Relaxed structures: InAlO2

One point defect at a time was put into InAlO2: Al vacancy; In vacancy. The perfect cell has 32 atoms. Its lattice was held, and the atoms relaxed.

InAlO2 (P63/mmc), relaxed in PBEsol (GPAW):
{"group": "P6_3/mmc", "cell": {"a": 2.905, "c": 12.879}, "sites": [["Al", "2a", 0, 0, 0], ["In", "2d", "1/3", "2/3", 0.75], ["O", "4f", "1/3", "2/3", 0.5751]]}

A neutral Al vacancy in InAlO2 (P63/mmc), 32-atom cell, spin-polarized, relaxed in PBEsol (GPAW):
{"group": "P-3m1", "cell": {"a": 5.81, "c": 12.879}, "sites": [["Al", "1b", 0, 0, 0.5], ["Al", "3e", 0, 0.5, 0], ["Al", "3f", 0, 0.5, 0.5], ["In", "2d", "1/3", "2/3", 0.7502], ["In", "6i", 0.1649, 0.3298, 0.2442], ["O", "2d", "1/3", "2/3", 0.5756], ["O", "2d", "1/3", "2/3", 0.9199], ["O", "6i", 0.1669, 0.3338, 0.424], ["O", "6i", 0.1828, 0.3656, 0.0793]]}

A neutral In vacancy in InAlO2 (P63/mmc), 32-atom cell, relaxed in PBEsol (GPAW):
{"group": "P-6m2", "cell": {"a": 5.81, "c": 12.879}, "sites": [["Al", "2i", "2/3", "1/3", 0.2496], ["Al", "6n", 0.1641, 0.3281, 0.2525], ["In", "1c", "1/3", "2/3", 0], ["In", "3j", 0.3333, 0.1667, 0], ["In", "3k", 0.5002, 0.0004, 0.5], ["O", "2g", 0, 0, 0.3247], ["O", "2h", "1/3", "2/3", 0.1779], ["O", "6n", 0.3364, 0.1682, 0.1751], ["O", "6n", 0.5009, 0.0018, 0.3278]]}
